Relaxed structures: BaZn2Al5

Films of BaZn2Al5 were cut with (010) or (100) faces. Each has the bulk's composition, and bare surfaces. Indices refer to the conventional cell of the ordered crystal (Immm). The in-plane lattice was held at the bulk's, and all atoms relaxed.

BaZn2Al5 (Immm), relaxed in r2SCAN+SOC:
{"group": "Immm", "cell": {"a": 4.267, "b": 7.343, "c": 10.188}, "sites": [["Al", "2d", 0, 0.5, 0], ["Al", "8l", 0, 0.1819, 0.358], ["Ba", "2a", 0, 0, 0], ["Zn", "4j", 0, 0.5, 0.2474]]}

The (010) surface of BaZn2Al5 (Immm), 11.0 Å film, relaxed in r2SCAN:
24
Lattice="10.1884 0 0 0 4.2682 0 0 0 22.9964" pbc="T T F"
Al 1.385 2.134 6.507
Al 8.803 2.134 6.507
Ba 5.094 2.134 7.585
Zn 2.471 0 7.757
Zn 7.718 0 7.757
Al 0 0 8.012
Al 1.47 2.134 9.206
Al 8.719 2.134 9.206
Al 3.632 0 10.101
Al 6.557 0 10.101
Ba 0 0 11.498
Zn 2.612 2.134 11.498
Al 5.094 2.134 11.498
Zn 7.576 2.134 11.498
Al 3.632 0 12.896
Al 6.557 0 12.896
Al 1.47 2.134 13.79
Al 8.719 2.134 13.79
Al 0 0 14.984
Zn 2.471 0 15.239
Zn 7.718 0 15.239
Ba 5.094 2.134 15.411
Al 1.385 2.134 16.489
Al 8.803 2.134 16.489

The (010) surface of BaZn2Al5 (Immm), 11.0 Å film, relaxed in PBEsol:
24
Lattice="10.1205 0 0 0 4.231 0 0 0 22.9964" pbc="T T F"
Al 1.388 2.116 6.492
Al 8.733 2.116 6.492
Zn 2.473 0 7.722
Zn 7.647 0 7.722
Ba 5.06 2.116 7.679
Al 0 0 8.037
Al 1.476 2.116 9.21
Al 8.645 2.116 9.21
Al 3.578 0 10.089
Al 6.543 0 10.089
Ba 0 0 11.498
Zn 2.581 2.116 11.498
Al 5.06 2.116 11.498
Zn 7.54 2.116 11.498
Al 3.578 0 12.907
Al 6.543 0 12.907
Al 1.476 2.116 13.787
Al 8.645 2.116 13.787
Al 0 0 14.959
Zn 2.473 0 15.274
Zn 7.647 0 15.274
Ba 5.06 2.116 15.317
Al 1.388 2.116 16.505
Al 8.733 2.116 16.505

The (010) surface of BaZn2Al5 (Immm), 11.0 Å film, relaxed in r2SCAN+SOC:
24
Lattice="10.1878 0 0 0 4.2669 0 0 0 22.9964" pbc="T T F"
Al 1.385 2.133 6.509
Al 8.803 2.133 6.509
Ba 5.094 2.133 7.584
Zn 2.47 0 7.758
Zn 7.717 0 7.758
Al 0 0 8.011
Al 1.47 2.133 9.206
Al 8.718 2.133 9.206
Al 3.631 0 10.1
Al 6.557 0 10.1
Ba 0 0 11.498
Zn 2.612 2.133 11.498
Al 5.094 2.133 11.498
Zn 7.576 2.133 11.498
Al 3.631 0 12.896
Al 6.557 0 12.896
Al 1.47 2.133 13.79
Al 8.718 2.133 13.79
Al 0 0 14.985
Zn 2.47 0 15.239
Zn 7.717 0 15.239
Ba 5.094 2.133 15.413
Al 1.385 2.133 16.488
Al 8.803 2.133 16.488

The (100) surface of BaZn2Al5 (Immm), 10.6 Å film, relaxed in r2SCAN+SOC:
40
Lattice="7.3438 0 0 0 10.1878 0 0 0 21.4622" pbc="T T F"
Ba 3.672 5.094 6.217
Zn 0 2.577 6.446
Zn 0 7.611 6.446
Al 2.358 1.42 6.501
Al 4.986 1.42 6.501
Al 2.358 8.767 6.501
Al 4.986 8.767 6.501
Al 0 5.094 6.581
Ba 0 0 8.588
Al 3.672 0 8.596
Zn 3.672 2.553 8.604
Al 1.34 3.63 8.574
Al 6.004 3.63 8.574
Al 1.34 6.558 8.574
Al 6.004 6.558 8.574
Zn 3.672 7.635 8.604
Al 2.339 1.482 10.731
Al 5.005 1.482 10.731
Zn 0 2.58 10.731
Al 0 5.094 10.731
Ba 3.672 5.094 10.731
Zn 0 7.608 10.731
Al 2.339 8.706 10.731
Al 5.005 8.706 10.731
Ba 0 0 12.874
Al 3.672 0 12.866
Zn 3.672 2.553 12.859
Al 1.34 3.63 12.889
Al 6.004 3.63 12.889
Al 1.34 6.558 12.889
Al 6.004 6.558 12.889
Zn 3.672 7.635 12.859
Al 0 5.094 14.881
Al 2.358 1.42 14.962
Al 4.986 1.42 14.962
Zn 0 2.577 15.016
Zn 0 7.611 15.016
Al 2.358 8.767 14.962
Al 4.986 8.767 14.962
Ba 3.672 5.094 15.245
